Relaxed structures: LiGaCl4

Sheets with different numbers of (100) layers were taken from layered LiGaCl4, stacked as in the bulk. Indices refer to the conventional cell of the ordered crystal (C2/m). On the hexagonal axes of the simpler crystal in which Li and Ga aren't told apart, (100) is of the type {0001}. Each sheet stands free in vacuum, and its atoms and in-plane lattice relaxed.

LiGaCl4 (C2/m), relaxed in PBE+D3(BJ) (GPAW):
{"group": "C2/m", "cell": {"a": 11.762, "b": 3.544, "c": 6.126, "beta": 101.37}, "sites": [["Cl", "4i", 0.1151, 0.5, 0.8518], ["Cl", "4i", 0.12, 0, 0.3856], ["Ga", "2d", 0, 0.5, 0.5], ["Li", "2a", 0, 0, 0]]}

A sheet of LiGaCl4 (C2/m), 1 layer, relaxed in PBE+D3(BJ) (GPAW):
6
Lattice="6.1319 0 0 0 3.542 0 0 0 15.7689" pbc="T T F"
Cl 4.038 0 6.483
Cl 1.177 1.771 6.561
Li 0 0 7.884
Ga 3.066 1.771 7.884
Cl 4.955 1.771 9.208
Cl 2.094 0 9.286

A sheet of LiGaCl4 (C2/m), 2 layers, relaxed in PBE+D3(BJ) (GPAW):
12
Lattice="6.1265 0 0 0 3.5412 0 0 0 21.5817" pbc="T T F"
Cl 4.039 0 6.469
Cl 1.169 1.771 6.546
Li 6.124 0 7.884
Ga 3.061 1.771 7.865
Cl 4.945 1.771 9.2
Cl 2.088 0 9.258
Cl 2.851 1.771 12.323
Cl 6.121 0 12.382
Ga 1.878 0 13.717
Li 4.942 1.771 13.698
Cl 3.77 0 15.036
Cl 0.901 1.771 15.113
